Relaxed structures: PtIr

Films of PtIr with (11-20) faces were cut to different thicknesses. Each has the bulk's composition, and bare surfaces. Indices refer to the conventional cell of the ordered crystal (R-3m). On the cubic axes of the simpler crystal in which Ir and Pt aren't told apart, (11-20) is of the type {110}. The in-plane lattice was held at the bulk's, and all atoms relaxed.

The (11-20) surface of PtIr (R-3m), 5.5 Å film, relaxed in PBEsol (VASP):
8
Lattice="4.7235 0 0 -1.5975 4.4816 0 0 0 17.1202" pbc="T T F"
Pt -0.799 2.241 6.542
Ir 2.362 0 6.768
Ir 1.563 2.241 7.667
Pt 0 0 7.783
Pt -0.799 2.241 9.337
Ir 2.362 0 9.453
Ir 1.563 2.241 10.352
Pt 0 0 10.579

The (11-20) surface of PtIr (R-3m), 6.9 Å film, relaxed in PBEsol (VASP):
10
Lattice="4.7235 0 0 -1.5975 4.4816 0 0 0 18.4936" pbc="T T F"
Pt -0.799 2.241 6.54
Ir 2.362 0 6.682
Pt 0 0 7.769
Ir 1.563 2.241 7.805
Ir 2.362 0 9.247
Pt -0.799 2.241 9.247
Pt 0 0 10.724
Ir 1.563 2.241 10.689
Ir 2.362 0 11.812
Pt -0.799 2.241 11.954

The (11-20) surface of PtIr (R-3m), 8.2 Å film, relaxed in PBEsol (VASP):
12
Lattice="4.7235 0 0 -1.5975 4.4816 0 0 0 19.867" pbc="T T F"
Pt -0.799 2.241 6.541
Ir 2.362 0 6.69
Pt 0 0 7.737
Ir 1.563 2.241 7.873
Ir 2.362 0 9.267
Pt -0.799 2.241 9.265
Pt 0 0 10.602
Ir 1.563 2.241 10.6
Ir 2.362 0 11.994
Pt -0.799 2.241 12.13
Ir 1.563 2.241 13.177
Pt 0 0 13.326

The (11-20) surface of PtIr (R-3m), 9.6 Å film, relaxed in PBEsol (VASP):
14
Lattice="4.7235 0 0 -1.5975 4.4816 0 0 0 21.2404" pbc="T T F"
Pt -0.799 2.241 6.545
Ir 2.362 0 6.683
Pt 0 0 7.749
Ir 1.563 2.241 7.847
Pt -0.799 2.241 9.247
Ir 2.362 0 9.292
Pt 0 0 10.62
Ir 1.563 2.241 10.62
Ir 2.362 0 11.949
Pt -0.799 2.241 11.993
Ir 1.563 2.241 13.393
Pt 0 0 13.491
Ir 2.362 0 14.557
Pt -0.799 2.241 14.696
